Relaxed structures: Ti6Ge2Si

In Ti6Ge2Si, one Si atom in 6 was replaced by As or Sb. All runs used one cell of 54 atoms, in which the atoms and the lattice relaxed.

Ti6Ge2Si (P31m), relaxed in r2SCAN+SOC:
{"group": "P31m", "cell": {"a": 6.886, "c": 3.517}, "sites": [["Ge", "2b", "1/3", "2/3", 0.0001], ["Si", "1a", 0, 0, 0.5001], ["Ti", "3c", 0, 0.3995, 0.4999], ["Ti", "3c", 0, 0.7465, 0.0001]]}

Ti6Ge2Si (P31m), relaxed in HSE06:
{"group": "P31m", "cell": {"a": 6.858, "c": 3.505}, "sites": [["Ge", "2b", "1/3", "2/3", 0.0001], ["Si", "1a", 0, 0, 0.5002], ["Ti", "3c", 0, 0.3997, 0.4997], ["Ti", "3c", 0, 0.7474, 0.0001]]}

Ti6Ge2Si (P31m), relaxed in HISS:
{"group": "P31m", "cell": {"a": 6.805, "c": 3.52}, "sites": [["Ge", "2b", "1/3", "2/3", 0], ["Si", "1a", 0, 0, 0.4998], ["Ti", "3c", 0, 0.2516, 0.9999], ["Ti", "3c", 0, 0.5998, 0.5002]]}

As substituting for Si in Ti6Ge2Si (P31m), 1 in 6, relaxed in r2SCAN:
{"group": "R3m", "cell": {"a": 11.927, "c": 21.117}, "sites": [["As", "3a", 0, 0, 0.9166], ["Ge", "18c", 0.0001, 0.3332, 0.3334], ["Ge", "18c", 0.0001, 0.3336, 0.8333], ["Si", "3a", 0, 0, 0.0834], ["Si", "3a", 0, 0, 0.2499], ["Si", "3a", 0, 0, 0.4166], ["Si", "3a", 0, 0, 0.5834], ["Si", "3a", 0, 0, 0.7499], ["Ti", "9b", 0.0651, 0.5325, 0.5834], ["Ti", "9b", 0.0668, 0.5334, 0.9167], ["Ti", "9b", 0.0669, 0.5334, 0.0834], ["Ti", "9b", 0.0671, 0.5335, 0.25], ["Ti", "9b", 0.0671, 0.5336, 0.4169], ["Ti", "9b", 0.0673, 0.5336, 0.7498], ["Ti", "9b", 0.1688, 0.0844, 0.5], ["Ti", "9b", 0.1688, 0.0844, 0.3332], ["Ti", "9b", 0.1689, 0.0845, 0.1667], ["Ti", "9b", 0.169, 0.0845, 0.6667], ["Ti", "9b", 0.1705, 0.0853, 0.0006], ["Ti", "9b", 0.1706, 0.0853, 0.8327]]}

As substituting for Si in Ti6Ge2Si (P31m), 1 in 6, relaxed in PBEsol:
{"group": "R3m", "cell": {"a": 11.872, "c": 20.829}, "sites": [["As", "3a", 0, 0, 0.9166], ["Ge", "18c", 0.0001, 0.3332, 0.3334], ["Ge", "18c", 0.0001, 0.3336, 0.8333], ["Si", "3a", 0, 0, 0.0835], ["Si", "3a", 0, 0, 0.2499], ["Si", "3a", 0, 0, 0.4167], ["Si", "3a", 0, 0, 0.5834], ["Si", "3a", 0, 0, 0.7499], ["Ti", "9b", 0.0659, 0.5329, 0.5833], ["Ti", "9b", 0.067, 0.5335, 0.9167], ["Ti", "9b", 0.0671, 0.5336, 0.0834], ["Ti", "9b", 0.0672, 0.5336, 0.25], ["Ti", "9b", 0.0673, 0.5337, 0.4168], ["Ti", "9b", 0.0675, 0.5338, 0.7498], ["Ti", "9b", 0.1699, 0.0849, 0.5], ["Ti", "9b", 0.1699, 0.085, 0.3333], ["Ti", "9b", 0.1701, 0.085, 0.1667], ["Ti", "9b", 0.1702, 0.0851, 0.6667], ["Ti", "9b", 0.1713, 0.0857, 0.0006], ["Ti", "9b", 0.1714, 0.0857, 0.8327]]}

As substituting for Si in Ti6Ge2Si (P31m), 1 in 6, relaxed in r2SCAN+SOC:
{"group": "R3m", "cell": {"a": 11.925, "c": 21.127}, "sites": [["As", "3a", 0, 0, 0.9166], ["Ge", "18c", 0.0001, 0.3332, 0.3334], ["Ge", "18c", 0.0001, 0.3336, 0.8333], ["Si", "3a", 0, 0, 0.0834], ["Si", "3a", 0, 0, 0.2499], ["Si", "3a", 0, 0, 0.4166], ["Si", "3a", 0, 0, 0.5834], ["Si", "3a", 0, 0, 0.7499], ["Ti", "9b", 0.065, 0.5325, 0.5834], ["Ti", "9b", 0.0668, 0.5334, 0.9167], ["Ti", "9b", 0.0668, 0.5334, 0.0834], ["Ti", "9b", 0.0671, 0.5335, 0.25], ["Ti", "9b", 0.0671, 0.5335, 0.4168], ["Ti", "9b", 0.0672, 0.5336, 0.7498], ["Ti", "9b", 0.1687, 0.0844, 0.5], ["Ti", "9b", 0.1688, 0.0844, 0.3332], ["Ti", "9b", 0.1689, 0.0845, 0.1667], ["Ti", "9b", 0.169, 0.0845, 0.6667], ["Ti", "9b", 0.1705, 0.0853, 0.0006], ["Ti", "9b", 0.1706, 0.0853, 0.8327]]}

As substituting for Si in Ti6Ge2Si (P31m), 1 in 6, relaxed in HSE06:
{"group": "R3m", "cell": {"a": 11.868, "c": 21.08}, "sites": [["As", "3a", 0, 0, 0.9166], ["Ge", "18c", 0, 0.3332, 0.3334], ["Ge", "18c", 0.0001, 0.3336, 0.8333], ["Si", "3a", 0, 0, 0.0833], ["Si", "3a", 0, 0, 0.2499], ["Si", "3a", 0, 0, 0.4166], ["Si", "3a", 0, 0, 0.5834], ["Si", "3a", 0, 0, 0.75], ["Ti", "9b", 0.0653, 0.5326, 0.5834], ["Ti", "9b", 0.0665, 0.5333, 0.9167], ["Ti", "9b", 0.0667, 0.5333, 0.0834], ["Ti", "9b", 0.0669, 0.5335, 0.2501], ["Ti", "9b", 0.0669, 0.5335, 0.4169], ["Ti", "9b", 0.0671, 0.5336, 0.7499], ["Ti", "9b", 0.168, 0.084, 0.5], ["Ti", "9b", 0.1681, 0.0841, 0.3332], ["Ti", "9b", 0.1682, 0.0841, 0.6667], ["Ti", "9b", 0.1682, 0.0841, 0.1666], ["Ti", "9b", 0.1699, 0.0849, 0.0005], ["Ti", "9b", 0.17, 0.085, 0.8327]]}

Sb substituting for Si in Ti6Ge2Si (P31m), 1 in 6, relaxed in r2SCAN:
{"group": "R3m", "cell": {"a": 11.962, "c": 21.225}, "sites": [["Ge", "18c", 0.0005, 0.335, 0.8334], ["Ge", "18c", 0.0008, 0.3323, 0.3332], ["Sb", "3a", 0, 0, 0.9166], ["Si", "3a", 0, 0, 0.0837], ["Si", "3a", 0, 0, 0.2499], ["Si", "3a", 0, 0, 0.4168], ["Si", "3a", 0, 0, 0.5835], ["Si", "3a", 0, 0, 0.7494], ["Ti", "9b", 0.0594, 0.5297, 0.5834], ["Ti", "9b", 0.0665, 0.5333, 0.7503], ["Ti", "9b", 0.0667, 0.5333, 0.4167], ["Ti", "9b", 0.067, 0.5335, 0.9166], ["Ti", "9b", 0.0673, 0.5337, 0.25], ["Ti", "9b", 0.0677, 0.5338, 0.0831], ["Ti", "9b", 0.1679, 0.084, 0.3333], ["Ti", "9b", 0.168, 0.084, 0.5001], ["Ti", "9b", 0.1686, 0.0843, 0.1669], ["Ti", "9b", 0.1688, 0.0844, 0.6664], ["Ti", "9b", 0.1767, 0.0883, 0.8286], ["Ti", "9b", 0.1767, 0.0883, 0.0047]]}

Sb substituting for Si in Ti6Ge2Si (P31m), 1 in 6, relaxed in PBEsol:
{"group": "R3m", "cell": {"a": 11.911, "c": 20.912}, "sites": [["Ge", "18c", 0.0006, 0.3352, 0.8334], ["Ge", "18c", 0.001, 0.3323, 0.3332], ["Sb", "3a", 0, 0, 0.9166], ["Si", "3a", 0, 0, 0.0835], ["Si", "3a", 0, 0, 0.25], ["Si", "3a", 0, 0, 0.4169], ["Si", "3a", 0, 0, 0.5835], ["Si", "3a", 0, 0, 0.7496], ["Ti", "9b", 0.0599, 0.5299, 0.5834], ["Ti", "9b", 0.0668, 0.5334, 0.7501], ["Ti", "9b", 0.067, 0.5335, 0.4168], ["Ti", "9b", 0.0673, 0.5337, 0.9166], ["Ti", "9b", 0.0674, 0.5337, 0.25], ["Ti", "9b", 0.068, 0.534, 0.0831], ["Ti", "9b", 0.1691, 0.0845, 0.3334], ["Ti", "9b", 0.1692, 0.0846, 0.5002], ["Ti", "9b", 0.1696, 0.0848, 0.1668], ["Ti", "9b", 0.1699, 0.0849, 0.6664], ["Ti", "9b", 0.1779, 0.089, 0.8288], ["Ti", "9b", 0.1779, 0.089, 0.0045]]}

Sb substituting for Si in Ti6Ge2Si (P31m), 1 in 6, relaxed in r2SCAN+SOC:
{"group": "R3m", "cell": {"a": 11.959, "c": 21.236}, "sites": [["Ge", "18c", 0.0005, 0.335, 0.8334], ["Ge", "18c", 0.0008, 0.3323, 0.3332], ["Sb", "3a", 0, 0, 0.9166], ["Si", "3a", 0, 0, 0.0837], ["Si", "3a", 0, 0, 0.2499], ["Si", "3a", 0, 0, 0.4168], ["Si", "3a", 0, 0, 0.5835], ["Si", "3a", 0, 0, 0.7494], ["Ti", "9b", 0.0593, 0.5297, 0.5834], ["Ti", "9b", 0.0665, 0.5332, 0.7503], ["Ti", "9b", 0.0666, 0.5333, 0.4167], ["Ti", "9b", 0.067, 0.5335, 0.9166], ["Ti", "9b", 0.0673, 0.5337, 0.25], ["Ti", "9b", 0.0677, 0.5338, 0.0831], ["Ti", "9b", 0.1679, 0.084, 0.3333], ["Ti", "9b", 0.168, 0.084, 0.5001], ["Ti", "9b", 0.1686, 0.0843, 0.1669], ["Ti", "9b", 0.1688, 0.0844, 0.6664], ["Ti", "9b", 0.1766, 0.0883, 0.0046], ["Ti", "9b", 0.1767, 0.0883, 0.8286]]}

Sb substituting for Si in Ti6Ge2Si (P31m), 1 in 6, relaxed in HSE06:
{"group": "R3m", "cell": {"a": 11.898, "c": 21.205}, "sites": [["Ge", "18c", 0.0004, 0.3349, 0.8334], ["Ge", "18c", 0.0007, 0.3324, 0.3333], ["Sb", "3a", 0, 0, 0.9166], ["Si", "3a", 0, 0, 0.0836], ["Si", "3a", 0, 0, 0.2499], ["Si", "3a", 0, 0, 0.4168], ["Si", "3a", 0, 0, 0.5834], ["Si", "3a", 0, 0, 0.7495], ["Ti", "9b", 0.0596, 0.5298, 0.5835], ["Ti", "9b", 0.0664, 0.5332, 0.7503], ["Ti", "9b", 0.0665, 0.5332, 0.4168], ["Ti", "9b", 0.0668, 0.5334, 0.9166], ["Ti", "9b", 0.0673, 0.5336, 0.2501], ["Ti", "9b", 0.0675, 0.5337, 0.0831], ["Ti", "9b", 0.1671, 0.0836, 0.5001], ["Ti", "9b", 0.1671, 0.0836, 0.3332], ["Ti", "9b", 0.1678, 0.0839, 0.1668], ["Ti", "9b", 0.1679, 0.0839, 0.6664], ["Ti", "9b", 0.1761, 0.0881, 0.8288], ["Ti", "9b", 0.1761, 0.0881, 0.0044]]}

Sb substituting for Si in Ti6Ge2Si (P31m), 1 in 6, relaxed in HISS:
{"group": "R3m", "cell": {"a": 11.789, "c": 21.392}, "sites": [["Ge", "18c", 0.0006, 0.3352, 0.8333], ["Ge", "18c", 0.0006, 0.3321, 0.3333], ["Sb", "3a", 0, 0, 0.9165], ["Si", "3a", 0, 0, 0.0833], ["Si", "3a", 0, 0, 0.2498], ["Si", "3a", 0, 0, 0.4168], ["Si", "3a", 0, 0, 0.5837], ["Si", "3a", 0, 0, 0.7497], ["Ti", "9b", 0.0586, 0.5293, 0.5834], ["Ti", "9b", 0.0658, 0.5329, 0.4167], ["Ti", "9b", 0.0662, 0.5331, 0.7504], ["Ti", "9b", 0.0669, 0.5334, 0.2501], ["Ti", "9b", 0.0669, 0.5335, 0.9166], ["Ti", "9b", 0.0671, 0.5335, 0.0831], ["Ti", "9b", 0.1661, 0.083, 0.5002], ["Ti", "9b", 0.1662, 0.0831, 0.3332], ["Ti", "9b", 0.167, 0.0835, 0.1667], ["Ti", "9b", 0.1673, 0.0836, 0.6666], ["Ti", "9b", 0.1763, 0.0881, 0.0041], ["Ti", "9b", 0.1764, 0.0882, 0.829]]}
